Computed properties of CrVCN (P4/mmm)

CrVCN was modelled from CrTiCN (P4/mmm; itself made from TiN by substitution) by replacing Ti by V.

How was it computed?
Our DFT code relaxed the cell in PBEsol, with our DFT code's soft PAW datasets, plane waves to 420 eV, Gaussian smearing of 0.1 eV. A copy was also relaxed with the machine-learned potential MACE-MPA-0.

Computing times, on virtual CPUs of a shared Intel Xeon (Granite Rapids) server
Method | k-points | One run
PBEsol (our DFT code) | 13×13×9 | 68 s on 1 CPU
LAK (VASP) | 13×13×9 | not given
MACE-MPA-0 | n/a | under 1 s on 1 CPU
One run is the wall time to compute the 4-atom cell from scratch, at fixed geometry with those k-points, plus any analysis of its bands, orbitals and charges, which differs between methods.

A machine-learned potential finds that this structure, once disturbed, distorts and gains at least 9 meV per atom. The formation energy's elemental references include diamond-cubic C. Bulk CrVCN was computed with parallel spins. At its relaxed geometry under PBEsol, the lower of two antiparallel starts ends about 15 meV per magnetic atom higher, and no other order was tried.

What does the calculation predict?
Property | Method and value
Formation energy (eV/atom) | PBEsol gives −0.524, MACE-MPA-0 gives −0.478
Spin moment per atom (μB) | PBEsol gives 0.25
Volume per atom (Å³) | PBEsol gives 8.39, MACE-MPA-0 gives 8.45
Bulk modulus (GPa) | PBEsol gives 295, MACE-MPA-0 gives 282

It has no band gap in PBEsol, and the states at the Fermi level are mainly Cr d and V d. With 17×17×12 k-points in place of 13×13×9, PBEsol gives a spin moment per atom of 0.22 μB. All-electron LDA in the program FLEUR disagrees on the spin moment per atom, giving 0.00 μB. LAK in the program VASP disagrees on the spin moment per atom, giving 0.47 μB. The hybrid HSE06 in our DFT code has no result, as its electronic state failed the program's own checks.

What is known of its stability?
At 0 K, PBEsol finds no imaginary vibration at the zone centre, though MACE-MPA-0 finds it unstable, with imaginary vibration in a supercell of 32 atoms (down to 113i cm⁻¹).

Where are the atoms?
The crystal is tetragonal (P4/mmm). Its primitive cell in extended XYZ format, in Å:
4
Lattice="2.8635 0 0 0 2.8635 0 0 0 4.0945" pbc="T T T"
C 0 0 2.047
N 1.432 1.432 0
V 0 0 0
Cr 1.432 1.432 2.047